Relaxed structures: Rb4NCl

Biaxial strain was applied to Rb4NCl in the (001) plane. Positive strain is tensile. Indices refer to the conventional cell of the ordered crystal (C2/m). The atoms and the rest of the lattice relaxed, so that the only stress is the imposed one.

Rb4NCl (C2/m), -1.2% biaxial strain in the (001) plane, relaxed in PBEsol (VASP):
{"group": "C2/m", "cell": {"a": 14.798, "b": 4.465, "c": 8.257, "beta": 99.69}, "sites": [["Cl", "2d", 0, 0.5, 0.5], ["N", "2a", 0, 0, 0], ["Rb", "4i", 0.0986, 0.5, 0.8911], ["Rb", "4i", 0.1006, 0, 0.3144]]}

Rb4NCl (C2/m), -2.4% biaxial strain in the (001) plane, relaxed in PBEsol (VASP):
{"group": "C2/m", "cell": {"a": 14.618, "b": 4.411, "c": 8.286, "beta": 99.51}, "sites": [["Cl", "2d", 0, 0.5, 0.5], ["N", "2a", 0, 0, 0], ["Rb", "4i", 0.0998, 0.5, 0.8895], ["Rb", "4i", 0.1024, 0, 0.3127]]}

Rb4NCl (C2/m), -3.6% biaxial strain in the (001) plane, relaxed in PBEsol (VASP):
{"group": "C2/m", "cell": {"a": 14.439, "b": 4.357, "c": 8.324, "beta": 99.12}, "sites": [["Cl", "2d", 0, 0.5, 0.5], ["N", "2a", 0, 0, 0], ["Rb", "4i", 0.1011, 0.5, 0.8874], ["Rb", "4i", 0.1039, 0, 0.3102]]}

Rb4NCl (C2/m), -3.6% biaxial strain in the (001) plane, other dimensions held, relaxed in PBEsol (VASP):
{"group": "C2/m", "cell": {"a": 14.439, "b": 4.357, "c": 8.208, "beta": 99.79}, "sites": [["Cl", "2d", 0, 0.5, 0.5], ["N", "2a", 0, 0, 0], ["Rb", "4i", 0.1016, 0.5, 0.8892], ["Rb", "4i", 0.1053, 0, 0.3138]]}
